FeCo2Pt2 (I4/mmm)

This crystal was built from FeCo2Ni2 (I4/mmm; itself made from Ni by substitution) by replacing Ni by Pt.

Method
PBE: plane-wave DFT (VASP), gave the structure
MACE-MPA-0: machine-learned potential, relaxed for itself
TPSS: meta-GGA DFT (VASP), at the PBE geometry

Computing times, on virtual CPUs of a shared server
Method | k-points | One run
PBE (VASP) | 13×13×13 | 74 s on 8 CPUs
TPSS (VASP) | 13×13×13 | 34 min on 8 CPUs
MACE-MPA-0 | n/a | under 1 s on 1 CPU
One run is the wall time to compute the 5-atom cell from scratch, at fixed geometry with those k-points, plus any analysis of its bands, orbitals and charges, which differs between methods.

A machine-learned potential finds that this structure, once disturbed, distorts and gains at least 10 meV per atom. The density of states is a broadened average over interpolated bands, and can be 20% or more from the value at the Fermi level itself. Bulk FeCo2Pt2 was computed with parallel spins. At its relaxed geometry under PBE, one antiparallel start ends about 310 meV per magnetic atom higher, and no other order was tried.

Structure
The crystal is tetragonal (I4/mmm). Its primitive cell in extended XYZ format, in Å:
5
Lattice="0 -2.8058 0 -2.8058 0 0 1.4029 -1.4029 -8.3277" pbc="T T T"
Fe -1.403 -1.403 0
Co -1.403 -1.403 -6.929
Co 0 -2.806 -1.399
Pt 0 -2.806 -5.189
Pt -1.403 -1.403 -3.139

Properties
Property | Method and value
Formation energy (eV/atom) | PBE gives −0.055, MACE-MPA-0 gives −0.045
Spin moment per atom (μB) | PBE gives 1.41, TPSS gives 1.42
Volume per atom (Å³) | PBE gives 13.11, MACE-MPA-0 gives 13.22
Bulk modulus (GPa) | MACE-MPA-0 gives 210
Density of states at E_F (states/eV per atom) | PBE gives 0.91, TPSS gives 0.83

It has no band gap in PBE, and the states at the Fermi level are mainly Co d and Pt d.

Stability
At 0 K, MACE-MPA-0 finds no imaginary vibration in a supercell of 80 atoms.